Relaxed structures: TaMn2Ga

In TaMn2Ga, one Ga atom in 8 was replaced by Li, Zn or Sn. All runs used one cell of 32 atoms, in which the atoms and the lattice relaxed.

Li substituting for Ga in TaMn2Ga (P4/mmm), 1 in 8, spin-polarized, relaxed in r2SCAN:
{"group": "I4/mmm", "cell": {"a": 8.161, "c": 13.275}, "sites": [["Ga", "2b", 0, 0, 0.5], ["Ga", "4c", 0, 0.5, 0], ["Ga", "4d", 0, 0.5, 0.25], ["Ga", "4e", 0, 0, 0.2443], ["Li", "2a", 0, 0, 0], ["Mn", "16n", 0, 0.2482, 0.374], ["Mn", "16n", 0, 0.2523, 0.1242], ["Ta", "8f", 0.25, 0.25, 0.25], ["Ta", "8h", 0.2494, 0.2494, 0.5]]}

Li substituting for Ga in TaMn2Ga (P4/mmm), 1 in 8, spin-polarized, relaxed in PBEsol:
{"group": "I4/mmm", "cell": {"a": 8.144, "c": 12.577}, "sites": [["Ga", "2a", 0, 0, 0], ["Ga", "4c", 0, 0.5, 0], ["Ga", "4d", 0, 0.5, 0.25], ["Ga", "4e", 0, 0, 0.2546], ["Li", "2b", 0, 0, 0.5], ["Mn", "16n", 0, 0.2491, 0.1254], ["Mn", "16n", 0, 0.2522, 0.3753], ["Ta", "8f", 0.25, 0.25, 0.25], ["Ta", "8h", 0.2493, 0.2493, 0.5]]}

Zn substituting for Ga in TaMn2Ga (P4/mmm), 1 in 8, spin-polarized, relaxed in r2SCAN:
{"group": "I4/mmm", "cell": {"a": 8.118, "c": 13.339}, "sites": [["Ga", "2a", 0, 0, 0], ["Ga", "4c", 0, 0.5, 0], ["Ga", "4d", 0, 0.5, 0.25], ["Ga", "4e", 0, 0, 0.2514], ["Mn", "16n", 0, 0.2495, 0.1251], ["Mn", "16n", 0, 0.2508, 0.3747], ["Ta", "8f", 0.25, 0.25, 0.25], ["Ta", "8h", 0.2493, 0.2493, 0.5], ["Zn", "2b", 0, 0, 0.5]]}

Zn substituting for Ga in TaMn2Ga (P4/mmm), 1 in 8, spin-polarized, relaxed in PBEsol:
{"group": "I4/mmm", "cell": {"a": 8.132, "c": 12.613}, "sites": [["Ga", "2a", 0, 0, 0], ["Ga", "4c", 0, 0.5, 0], ["Ga", "4d", 0, 0.5, 0.25], ["Ga", "4e", 0, 0, 0.2509], ["Mn", "16n", 0, 0.2498, 0.1249], ["Mn", "16n", 0, 0.2507, 0.3744], ["Ta", "8f", 0.25, 0.25, 0.25], ["Ta", "8h", 0.249, 0.249, 0.5], ["Zn", "2b", 0, 0, 0.5]]}

Sn substituting for Ga in TaMn2Ga (P4/mmm), 1 in 8, spin-polarized, relaxed in r2SCAN (doubtful: the cells may be in different spin or electronic states, so their differences needn't come from the stated change):
{"group": "I4/mmm", "cell": {"a": 8.463, "c": 13.073}, "sites": [["Ga", "2a", 0, 0, 0], ["Ga", "4c", 0, 0.5, 0], ["Ga", "4d", 0, 0.5, 0.25], ["Ga", "4e", 0, 0, 0.2504], ["Mn", "16n", 0, 0.2484, 0.1256], ["Mn", "16n", 0, 0.2574, 0.3731], ["Sn", "2b", 0, 0, 0.5], ["Ta", "8f", 0.25, 0.25, 0.25], ["Ta", "8h", 0.2468, 0.2468, 0]]}

Sn substituting for Ga in TaMn2Ga (P4/mmm), 1 in 8, spin-polarized, relaxed in PBEsol:
{"group": "I4/mmm", "cell": {"a": 8.201, "c": 12.547}, "sites": [["Ga", "2a", 0, 0, 0], ["Ga", "4c", 0, 0.5, 0], ["Ga", "4d", 0, 0.5, 0.25], ["Ga", "4e", 0, 0, 0.2495], ["Mn", "16n", 0, 0.2498, 0.1256], ["Mn", "16n", 0, 0.2543, 0.3735], ["Sn", "2b", 0, 0, 0.5], ["Ta", "8f", 0.25, 0.25, 0.25], ["Ta", "8h", 0.2469, 0.2469, 0]]}
